Magnetic moments of Sc5Mn2Cd4 (Pbam)

The starting structure is that of Sc5Co2In4 (Pbam), with Co replaced by Mn, and In replaced by Cd.

VASP relaxed the atoms and the lattice in PBE, with PBE PAW potentials (Sc_sv, Mn_pv, Cd), a 520 eV cutoff, Gaussian smearing of 0.1 eV and 4×2×8 k-points along the computed cell's own vectors. The spins are collinear and spin–orbit coupling is left out, so no moment has an orbital part. An atom's moment is the part within a sphere round it, so the atoms' moments needn't add up to the cell's. In a test, such moments on V to Ni lay typically 0.2 to 0.4 μB from measured ordered moments. In a test, a search of spin orders like the one below ended with antiparallel spins for three in four known antiferromagnets, and with parallel ones for seven in eight ferromagnets.

Computing times, on virtual CPUs of a shared Intel Xeon server
Method | k-points | Work | Runs | Total CPU time
PBE (VASP) | 4×2×8 | 1 cell of 22 atoms, relaxed | 5 | 13 h
A total includes any relaxation, mostly from another method's geometry, and further runs for band edges, spin states, other properties or references, whose cells and meshes can differ.

The PBE formation energy is against the pure elements, each relaxed by the same method, and has no fitted corrections. In a test on known compounds, such values lay typically 0.05 eV per atom from measured enthalpies, and over 0.18 in one case of ten. It doesn't show whether the crystal is stable against other compounds.

The crystal is orthorhombic (Pbam). Its 22-atom cell in POSCAR format:
Sc5Mn2Cd4
1.0
7.6947 0 0
0 17.9152 0
0 0 3.2957
Sc Mn Cd
10 4 8
Direct
0.5 0.5 0.5
0 0 0.5
0.8752 0.419 0.5
0.1248 0.581 0.5
0.6248 0.919 0.5
0.3752 0.081 0.5
0.2444 0.2827 0.5
0.7556 0.7173 0.5
0.2556 0.7827 0.5
0.7444 0.2173 0.5
0.9547 0.3037 0
0.0453 0.6963 0
0.5453 0.8037 0
0.4547 0.1963 0
0.2061 0.4302 0
0.7939 0.5698 0
0.2939 0.9302 0
0.7061 0.0698 0
0.5712 0.3492 0
0.4288 0.6508 0
0.9288 0.8492 0
0.0712 0.1508 0

Spin moments in μB, in the same order of atoms:
PBE: 0.03 0.03 −0.21 −0.21 −0.21 −0.21 −0.20 −0.20 −0.20 −0.20 2.99 2.99 2.99 2.99 0.00 0.00 0.00 0.00 −0.01 −0.01 −0.01 −0.01

Property | Method and value
Net spin moment of the 22-atom cell | PBE gives 10.12 μB
Formation energy | PBE gives −0.123 eV/atom
Volume | PBE gives 20.65 Å³ per atom

In PBE the state given has parallel spins, and no gap or one of under 0.1 eV. Its spins started with sizes of 4 μB on Mn. The crystal was first relaxed from a start with parallel spins, and two other patterns of signs were then tried at that geometry. The first state is the one given. The nearest other had antiparallel spins that cancel, and lay 4 meV per atom of Mn above it. So small a difference leaves the true order open. The relaxation kept the symmetry of the atoms and their starting spins. Any distortions of under 0.02 Å were then averaged out.